Relaxed structures: B4PAsSb2

In B4PAsSb2, one As atom in 8 was replaced by S or Se. All runs used one cell of 64 atoms, in which the atoms and the lattice relaxed.

S substituting for As in B4PAsSb2 (Pmm2), 1 in 8, relaxed in r2SCAN:
{"group": "Fmm2", "cell": {"a": 14.01, "b": 14.039, "c": 19.754}, "sites": [["As", "4a", 0, 0, 0.3196], ["As", "8b", 0.25, 0.25, 0.3196], ["As", "8c", 0, 0.2499, 0.3191], ["As", "8d", 0.2491, 0, 0.8203], ["B", "8c", 0, 0.1248, 0.8782], ["B", "8c", 0, 0.1249, 0.1237], ["B", "8c", 0, 0.1251, 0.3791], ["B", "8c", 0, 0.1251, 0.6235], ["B", "8d", 0.1212, 0, 0.7631], ["B", "8d", 0.1248, 0, 0.4858], ["B", "8d", 0.125, 0, 0.9858], ["B", "8d", 0.1258, 0, 0.2609], ["B", "16e", 0.1244, 0.2493, 0.9854], ["B", "16e", 0.1251, 0.2497, 0.2613], ["B", "16e", 0.2493, 0.1244, 0.6242], ["B", "16e", 0.2498, 0.125, 0.3789], ["P", "16e", 0.1248, 0.1251, 0.4328], ["P", "16e", 0.1253, 0.1238, 0.9323], ["S", "4a", 0, 0, 0.8199], ["Sb", "4a", 0, 0, 0.0555], ["Sb", "4a", 0, 0, 0.5556], ["Sb", "8b", 0.25, 0.25, 0.0556], ["Sb", "8c", 0, 0.2497, 0.0555], ["Sb", "8d", 0.2497, 0, 0.5555], ["Sb", "16e", 0.1238, 0.1252, 0.6927], ["Sb", "16e", 0.1251, 0.1249, 0.192]]}

S substituting for As in B4PAsSb2 (Pmm2), 1 in 8, relaxed in PBEsol:
{"group": "Fmm2", "cell": {"a": 13.945, "b": 13.97, "c": 19.654}, "sites": [["As", "4a", 0, 0, 0.3198], ["As", "8b", 0.25, 0.25, 0.3199], ["As", "8c", 0, 0.2499, 0.8193], ["As", "8d", 0.2489, 0, 0.8205], ["B", "8c", 0, 0.1233, 0.8779], ["B", "8c", 0, 0.1249, 0.1236], ["B", "8c", 0, 0.1252, 0.6234], ["B", "8c", 0, 0.1253, 0.3793], ["B", "8d", 0.1202, 0, 0.7639], ["B", "8d", 0.1248, 0, 0.4853], ["B", "8d", 0.1251, 0, 0.9854], ["B", "8d", 0.1259, 0, 0.2612], ["B", "16e", 0.1244, 0.2492, 0.9849], ["B", "16e", 0.1252, 0.2497, 0.2616], ["B", "16e", 0.2492, 0.1244, 0.6242], ["B", "16e", 0.2497, 0.1251, 0.3791], ["P", "16e", 0.1248, 0.1251, 0.4327], ["P", "16e", 0.1254, 0.1236, 0.9321], ["S", "4a", 0, 0, 0.8203], ["Sb", "4a", 0, 0, 0.0553], ["Sb", "4a", 0, 0, 0.5553], ["Sb", "8b", 0.25, 0.25, 0.0553], ["Sb", "8c", 0, 0.2497, 0.0552], ["Sb", "8d", 0.2496, 0, 0.5553], ["Sb", "16e", 0.1237, 0.1251, 0.6929], ["Sb", "16e", 0.1251, 0.125, 0.192]]}

Se substituting for As in B4PAsSb2 (Pmm2), 1 in 8, relaxed in r2SCAN:
{"group": "Fmm2", "cell": {"a": 14.036, "b": 14.066, "c": 19.792}, "sites": [["As", "4a", 0, 0, 0.3197], ["As", "8b", 0.25, 0.25, 0.3196], ["As", "8c", 0, 0.2486, 0.3192], ["As", "8d", 0.2493, 0, 0.3202], ["B", "8c", 0, 0.1245, 0.3791], ["B", "8c", 0, 0.1249, 0.6236], ["B", "8c", 0, 0.125, 0.1237], ["B", "8c", 0, 0.13, 0.8805], ["B", "8d", 0.1248, 0, 0.9858], ["B", "8d", 0.1249, 0, 0.2611], ["B", "8d", 0.125, 0, 0.4859], ["B", "8d", 0.1276, 0, 0.7602], ["B", "16e", 0.1247, 0.2498, 0.4859], ["B", "16e", 0.1252, 0.2497, 0.2612], ["B", "16e", 0.2498, 0.1252, 0.379], ["B", "16e", 0.2499, 0.1248, 0.1237], ["P", "16e", 0.1249, 0.1249, 0.4329], ["P", "16e", 0.1255, 0.125, 0.933], ["Sb", "4a", 0, 0, 0.0556], ["Sb", "4a", 0, 0, 0.5555], ["Sb", "8b", 0.25, 0.25, 0.0556], ["Sb", "8c", 0, 0.2499, 0.0556], ["Sb", "8d", 0.25, 0, 0.5554], ["Sb", "16e", 0.1248, 0.1259, 0.6918], ["Sb", "16e", 0.1249, 0.1248, 0.192], ["Se", "4a", 0, 0, 0.8199]]}

Se substituting for As in B4PAsSb2 (Pmm2), 1 in 8, relaxed in PBEsol:
{"group": "Fmm2", "cell": {"a": 13.971, "b": 13.999, "c": 19.694}, "sites": [["As", "4a", 0, 0, 0.3199], ["As", "8b", 0.25, 0.25, 0.3198], ["As", "8c", 0, 0.2487, 0.3194], ["As", "8d", 0.2494, 0, 0.3205], ["B", "8c", 0, 0.1246, 0.3794], ["B", "8c", 0, 0.1249, 0.6235], ["B", "8c", 0, 0.125, 0.1237], ["B", "8c", 0, 0.1291, 0.8804], ["B", "8d", 0.1249, 0, 0.9854], ["B", "8d", 0.125, 0, 0.4854], ["B", "8d", 0.125, 0, 0.2613], ["B", "8d", 0.1269, 0, 0.7608], ["B", "16e", 0.1247, 0.25, 0.4854], ["B", "16e", 0.1252, 0.2497, 0.2615], ["B", "16e", 0.2497, 0.1252, 0.3792], ["B", "16e", 0.25, 0.1248, 0.1237], ["P", "16e", 0.1249, 0.125, 0.4328], ["P", "16e", 0.1256, 0.1249, 0.9329], ["Sb", "4a", 0, 0, 0.0554], ["Sb", "4a", 0, 0, 0.5552], ["Sb", "8b", 0.25, 0.25, 0.0553], ["Sb", "8c", 0, 0.2498, 0.0554], ["Sb", "8d", 0.2499, 0, 0.5552], ["Sb", "16e", 0.1247, 0.1259, 0.692], ["Sb", "16e", 0.125, 0.1249, 0.1921], ["Se", "4a", 0, 0, 0.8202]]}
